Relaxed structures: Ga4PAs2Sb

In Ga4PAs2Sb, a fraction x of the Ga atoms was replaced by Al. Every composition used one cell of 8 atoms with 4 of these sites, and the atoms and the lattice relaxed.

Ga4PAs2Sb (I-4), relaxed in HSE06 (VASP):
{"group": "I-4", "cell": {"a": 5.737, "c": 11.462}, "sites": [["As", "2b", 0, 0, 0.5], ["As", "2d", 0, 0.5, 0.75], ["Ga", "8g", 0.2318, 0.7551, 0.3686], ["P", "2c", 0, 0.5, 0.25], ["Sb", "2a", 0, 0, 0]]}

Ga4PAs2Sb (I-4), relaxed in optB88-vdW (SIESTA):
{"group": "I-4", "cell": {"a": 5.842, "c": 11.679}, "sites": [["As", "2b", 0, 0, 0.5], ["As", "2d", 0, 0.5, 0.75], ["Ga", "8g", 0.2321, 0.7547, 0.3688], ["P", "2c", 0, 0.5, 0.25], ["Sb", "2a", 0, 0, 0]]}

AlGa3PAs2Sb (P1), relaxed in PBEsol (VASP):
8
Lattice="-2.8616 2.8617 5.7172 2.8637 -2.8635 5.7192 2.8629 2.8648 -5.7182" pbc="T T T"
Al 4.181 1.468 -1.521
As 2.866 2.86 0.005
Sb 0.001 5.726 -0.001
Ga 1.461 1.535 1.505
As 2.872 0.008 2.863
P -0.006 2.855 2.857
Ga -1.321 1.402 4.224
Ga 1.405 1.325 7.223

AlGa3PAs2Sb (P1), relaxed in r2SCAN (VASP):
8
Lattice="-2.8667 2.8663 5.7271 2.8693 -2.8697 5.7301 2.8664 2.8694 -5.7288" pbc="T T T"
Al 4.189 1.471 -1.521
Sb 5.734 0.001 0
As 2.872 2.862 0.002
Ga 1.465 1.535 1.506
As 2.873 0.003 2.87
P -0.003 2.863 2.864
Ga -1.326 1.402 4.232
Ga 1.406 1.327 7.234

AlGa3PAs2Sb (P1), relaxed in optB88-vdW (SIESTA):
8
Lattice="-2.9186 2.9161 5.8317 2.9212 -2.9226 5.8362 2.9168 2.9208 -5.8349" pbc="T T T"
Al 4.266 1.492 -1.548
Sb 5.831 0.004 -0.003
As 2.927 2.907 -0.003
Ga 1.488 1.559 1.53
As 2.919 -0.003 2.925
P 0 2.918 2.92
Ga -1.353 1.429 4.315
Ga 1.435 1.352 7.363

Al2Ga2PAs2Sb (P1), relaxed in PBEsol (VASP):
8
Lattice="-2.8652 2.867 5.7256 2.8692 -2.867 5.7276 2.8651 2.8669 -5.7256" pbc="T T T"
Al 4.187 1.469 -1.522
Sb 5.733 0 0.002
As 2.866 2.861 0.001
Al 1.471 1.544 1.524
As 2.883 -0.001 2.864
P -0.013 2.867 2.863
Ga -1.327 1.403 4.23
Ga 1.408 1.325 7.223

Al2Ga2PAs2Sb (P1), relaxed in r2SCAN (VASP):
8
Lattice="-2.8667 2.8696 5.7341 2.8732 -2.8707 5.7379 2.8666 2.8706 -5.7347" pbc="T T T"
Al 4.192 1.472 -1.521
As 2.869 2.859 0.001
Al 1.475 1.544 1.525
As 2.879 -0.001 2.87
P -0.005 2.87 2.868
Ga -1.33 1.403 4.238
Sb 2.872 -2.866 5.738
Ga 1.41 1.328 7.233

Al2Ga2PAs2Sb (P1), relaxed in optB88-vdW (SIESTA):
8
Lattice="-2.9122 2.9159 5.8298 2.9213 -2.9186 5.8357 2.9122 2.9186 -5.8311" pbc="T T T"
Al 4.262 1.492 -1.544
As 2.916 2.898 0.002
Al 1.495 1.567 1.548
As 2.917 -0.001 2.918
P 0.006 2.916 2.916
Ga -1.355 1.427 4.314
Sb 2.92 -2.905 5.835
Ga 1.44 1.353 7.351

Al3GaPAs2Sb (P1), relaxed in PBEsol (VASP):
8
Lattice="-2.8703 2.87 5.7311 2.8721 -2.8721 5.7331 2.8706 2.8724 -5.7322" pbc="T T T"
Al 4.198 1.473 -1.524
Sb 5.742 0 0.001
As 2.874 2.867 -0.004
Al 1.474 1.547 1.514
As 2.879 0.006 2.863
P -0.006 2.864 2.867
Ga -1.331 1.405 4.235
Al 1.401 1.32 7.246

Al3GaPAs2Sb (P1), relaxed in r2SCAN (VASP):
8
Lattice="-2.871 2.8706 5.7369 2.8736 -2.8744 5.7401 2.8724 2.8758 -5.7388" pbc="T T T"
Al 4.201 1.477 -1.524
Sb 5.743 0.004 0.003
As 2.879 2.867 -0.001
Al 1.477 1.546 1.514
As 2.877 0.003 2.864
P -0.001 2.869 2.867
Ga -1.334 1.404 4.241
Al 1.402 1.321 7.252

Al3GaPAs2Sb (P1), relaxed in optB88-vdW (SIESTA):
8
Lattice="-2.9132 2.912 5.826 2.9161 -2.9174 5.8302 2.9166 2.9207 -5.8287" pbc="T T T"
Al 4.268 1.496 -1.546
Sb 5.825 0.01 0.006
As 2.928 2.906 0.003
Al 1.495 1.567 1.534
As 2.916 -0.001 2.906
P 0.005 2.918 2.907
Ga -1.356 1.427 4.311
Al 1.428 1.344 7.362

Al4PAs2Sb (I-4), relaxed in HSE06 (VASP):
{"group": "I-4", "cell": {"a": 5.746, "c": 11.474}, "sites": [["Al", "8g", 0.2313, 0.7564, 0.3682], ["As", "2b", 0, 0, 0.5], ["As", "2d", 0, 0.5, 0.75], ["P", "2c", 0, 0.5, 0.25], ["Sb", "2a", 0, 0, 0]]}

Al4PAs2Sb (I-4), relaxed in optB88-vdW (SIESTA):
{"group": "I-4", "cell": {"a": 5.83, "c": 11.651}, "sites": [["Al", "8g", 0.2316, 0.7559, 0.3684], ["As", "2b", 0, 0, 0.5], ["As", "2d", 0, 0.5, 0.75], ["P", "2c", 0, 0.5, 0.25], ["Sb", "2a", 0, 0, 0]]}
